Relaxed structures: Y3RhGa3Sn2

Films of Y3RhGa3Sn2 with (10-10) faces were cut to different thicknesses. Each has the bulk's composition, and bare surfaces. Indices refer to the conventional cell of the ordered crystal (P-62m). The in-plane lattice was held at the bulk's, and all atoms relaxed.

Y3RhGa3Sn2 (P-62m), relaxed in PBEsol:
{"group": "P-62m", "cell": {"a": 7.155, "c": 4.279}, "sites": [["Ga", "3g", 0, 0.7771, 0.5], ["Rh", "1a", 0, 0, 0], ["Sn", "2d", "1/3", "2/3", 0.5], ["Y", "3f", 0, 0.3923, 0]]}

The (10-10) surface of Y3RhGa3Sn2 (P-62m), 6.2 Å film, relaxed in r2SCAN:
9
Lattice="7.2337 0 0 0 4.3223 0 0 0 17.8617" pbc="T T F"
Y 4.925 0 6.577
Sn 7.193 2.161 6.65
Ga 2.852 2.161 7.598
Y 0.755 0 8.931
Rh 3.661 0 8.931
Ga 5.431 2.161 8.931
Ga 2.852 2.161 10.264
Sn 7.193 2.161 11.212
Y 4.925 0 11.285

The (10-10) surface of Y3RhGa3Sn2 (P-62m), 6.2 Å film, relaxed in PBEsol:
9
Lattice="7.1556 0 0 0 4.2793 0 0 0 17.8617" pbc="T T F"
Y 4.875 0 6.588
Sn 7.131 2.14 6.655
Ga 2.803 2.14 7.598
Y 0.735 0 8.931
Rh 3.63 0 8.931
Ga 5.373 2.14 8.931
Ga 2.803 2.14 10.264
Sn 7.131 2.14 11.207
Y 4.875 0 11.274

The (10-10) surface of Y3RhGa3Sn2 (P-62m), 12.4 Å film, relaxed in r2SCAN:
18
Lattice="7.2337 0 0 0 4.3223 0 0 0 24.0584" pbc="T T F"
Y 4.899 0 6.66
Sn 7.15 2.161 6.698
Ga 2.834 2.161 7.552
Y 0.768 0 8.785
Ga 5.301 2.161 8.916
Rh 3.624 0 9.085
Ga 2.837 2.161 10.286
Sn 0.032 2.161 10.975
Y 5.106 0 11.435
Y 1.489 0 12.623
Sn 3.649 2.161 13.084
Ga 6.453 2.161 13.773
Rh 0.008 0 14.973
Ga 1.684 2.161 15.142
Y 4.385 0 15.273
Ga 6.451 2.161 16.506
Y 1.283 0 17.398
Sn 3.533 2.161 17.361

The (10-10) surface of Y3RhGa3Sn2 (P-62m), 12.4 Å film, relaxed in PBEsol:
18
Lattice="7.1556 0 0 0 4.2793 0 0 0 24.0584" pbc="T T F"
Y 4.836 0 6.691
Sn 7.085 2.14 6.719
Ga 2.789 2.14 7.583
Y 0.743 0 8.825
Ga 5.249 2.14 8.935
Rh 3.593 0 9.107
Ga 2.805 2.14 10.32
Sn 0.036 2.14 10.978
Y 5.063 0 11.452
Y 1.485 0 12.607
Sn 3.614 2.14 13.08
Ga 6.383 2.14 13.738
Rh 0.015 0 14.952
Ga 1.672 2.14 15.123
Y 4.321 0 15.233
Ga 6.367 2.14 16.475
Sn 3.507 2.14 17.339
Y 1.258 0 17.368

The (10-10) surface of Y3RhGa3Sn2 (P-62m), 18.6 Å film, relaxed in r2SCAN:
27
Lattice="7.2337 0 0 0 4.3223 0 0 0 30.2551" pbc="T T F"
Y 4.865 0 6.599
Sn 7.123 2.161 6.626
Ga 2.802 2.161 7.481
Y 0.753 0 8.751
Ga 5.284 2.161 8.862
Rh 3.598 0 9.033
Ga 2.814 2.161 10.213
Sn 0.016 2.161 10.948
Y 5.061 0 11.345
Y 1.467 0 12.63
Sn 3.657 2.161 13.066
Ga 6.498 2.161 13.733
Rh 0.064 0 15.128
Y 4.461 0 15.128
Ga 1.642 2.161 15.128
Ga 6.498 2.161 16.522
Sn 3.657 2.161 17.189
Y 1.467 0 17.626
Y 5.061 0 18.91
Sn 0.016 2.161 19.307
Ga 2.814 2.161 20.042
Rh 3.598 0 21.222
Ga 5.284 2.161 21.393
Y 0.753 0 21.504
Ga 2.802 2.161 22.774
Sn 7.123 2.161 23.629
Y 4.865 0 23.656

The (10-10) surface of Y3RhGa3Sn2 (P-62m), 18.6 Å film, relaxed in PBEsol:
27
Lattice="7.1556 0 0 0 4.2793 0 0 0 30.2551" pbc="T T F"
Y 4.801 0 6.663
Sn 7.062 2.14 6.673
Ga 2.756 2.14 7.551
Y 0.728 0 8.828
Ga 5.236 2.14 8.912
Rh 3.572 0 9.082
Ga 2.781 2.14 10.282
Sn 0.022 2.14 10.982
Y 5.023 0 11.399
Y 1.457 0 12.65
Sn 3.615 2.14 13.078
Ga 6.417 2.14 13.737
Rh 0.057 0 15.128
Y 4.391 0 15.128
Ga 1.635 2.14 15.128
Ga 6.417 2.14 16.518
Sn 3.615 2.14 17.177
Y 1.457 0 17.605
Y 5.023 0 18.856
Sn 0.022 2.14 19.273
Ga 2.781 2.14 19.974
Rh 3.572 0 21.173
Ga 5.236 2.14 21.343
Y 0.728 0 21.428
Ga 2.756 2.14 22.704
Y 4.801 0 23.592
Sn 7.062 2.14 23.582
